Computed properties of ScGe2TaS6 (Fm-3m)

This crystal was modelled from ScPb2TaO6 (Fm-3m) by replacing O by S, then replacing Pb by Ge.

The geometry is from PBE (GPAW, 550 eV cutoff) under symmetry constraints. Single-point runs followed with r2SCAN (VASP). Values from the machine-learned potential PET-OMAD-S follow a separate relaxation.

Computing times, on virtual CPUs of a shared server
Method | k-points | One run
PBE (GPAW) | 6×6×6 | 1.7 min on 2 CPUs
r2SCAN (VASP) | 6×6×6 | not given
PET-OMAD-S | n/a | under 1 s on 1 CPU
One run is the wall time to compute the 10-atom cell from scratch, at fixed geometry with those k-points, plus any analysis of its bands, orbitals and charges, which differs between methods.

A machine-learned potential finds that this structure, once disturbed, distorts and gains at least 436 meV per atom. The density of states is a broadened average over interpolated bands, and can be 20% or more from the value at the Fermi level itself. The formation energy's elemental references include the S8 molecule.

data_ScGe2TaS6
_symmetry_space_group_name_H-M 'Fm-3m'
_symmetry_Int_Tables_number 225
_cell_length_a 9.712
_cell_length_b 9.712
_cell_length_c 9.712
_cell_angle_alpha 90
_cell_angle_beta 90
_cell_angle_gamma 90
loop_
_atom_site_label
_atom_site_fract_x
_atom_site_fract_y
_atom_site_fract_z
S1 0 0 0.2536
Sc1 0 0 0
Ta1 0 0 0.5
Ge1 0.25 0.25 0.25

Property | Method and value
Formation energy (eV/atom) | PBE gives −0.372, PET-OMAD-S gives −0.395
Volume per atom (Å³) | PBE gives 22.90, PET-OMAD-S gives 21.93
Density of states at E_F (states/eV per atom) | PBE gives 0.32, r2SCAN gives 0.22

It has no band gap in PBE, and the states at the Fermi level are mainly S p and Ge p.

At 0 K, PET-OMAD-S finds it unstable, with imaginary vibration at the zone centre (down to 200i cm⁻¹).